Relaxed structures: Ba2PtSe

In Ba2PtSe, every Ba atom was replaced by Ca or Sr. Each began in the structure of Ba2PtSe, and the atoms and the lattice relaxed within its symmetry.

Ba2PtSe (R-3m), relaxed in PBEsol (Quantum ESPRESSO):
{"group": "R-3m", "cell": {"a": 4.545, "c": 22.378}, "sites": [["Ba", "6c", 0, 0, 0.2525], ["Pt", "3a", 0, 0, 0], ["Se", "3b", 0, 0, 0.5]]}

Ba2PtSe (R-3m), relaxed in vdW-DF-cx (SIESTA):
{"group": "R-3m", "cell": {"a": 4.572, "c": 22.54}, "sites": [["Ba", "6c", 0, 0, 0.2521], ["Pt", "3a", 0, 0, 0], ["Se", "3b", 0, 0, 0.5]]}

Ca2PtSe (R-3m), relaxed in vdW-DF-cx (SIESTA):
{"group": "R-3m", "cell": {"a": 4.106, "c": 20.455}, "sites": [["Ca", "6c", 0, 0, 0.2505], ["Pt", "3a", 0, 0, 0], ["Se", "3b", 0, 0, 0.5]]}

Sr2PtSe (R-3m), relaxed in vdW-DF-cx (SIESTA):
{"group": "R-3m", "cell": {"a": 4.344, "c": 21.483}, "sites": [["Pt", "3a", 0, 0, 0], ["Se", "3b", 0, 0, 0.5], ["Sr", "6c", 0, 0, 0.2509]]}

Ca2PtSe (R-3m), held on the lattice of Ba2PtSe, relaxed in r2SCAN (VASP):
{"group": "R-3m", "cell": {"a": 4.606, "c": 22.678}, "sites": [["Ca", "6c", 0, 0, 0.2505], ["Pt", "3a", 0, 0, 0], ["Se", "3b", 0, 0, 0.5]]}

Ca2PtSe (R-3m), held on the lattice of Ba2PtSe, relaxed in PBEsol (Quantum ESPRESSO):
{"group": "R-3m", "cell": {"a": 4.545, "c": 22.378}, "sites": [["Ca", "6c", 0, 0, 0.2507], ["Pt", "3a", 0, 0, 0], ["Se", "3b", 0, 0, 0.5]]}

Ca2PtSe (R-3m), held on the lattice of Ba2PtSe, relaxed in vdW-DF-cx (SIESTA):
{"group": "R-3m", "cell": {"a": 4.572, "c": 22.54}, "sites": [["Ca", "6c", 0, 0, 0.2507], ["Pt", "3a", 0, 0, 0], ["Se", "3b", 0, 0, 0.5]]}
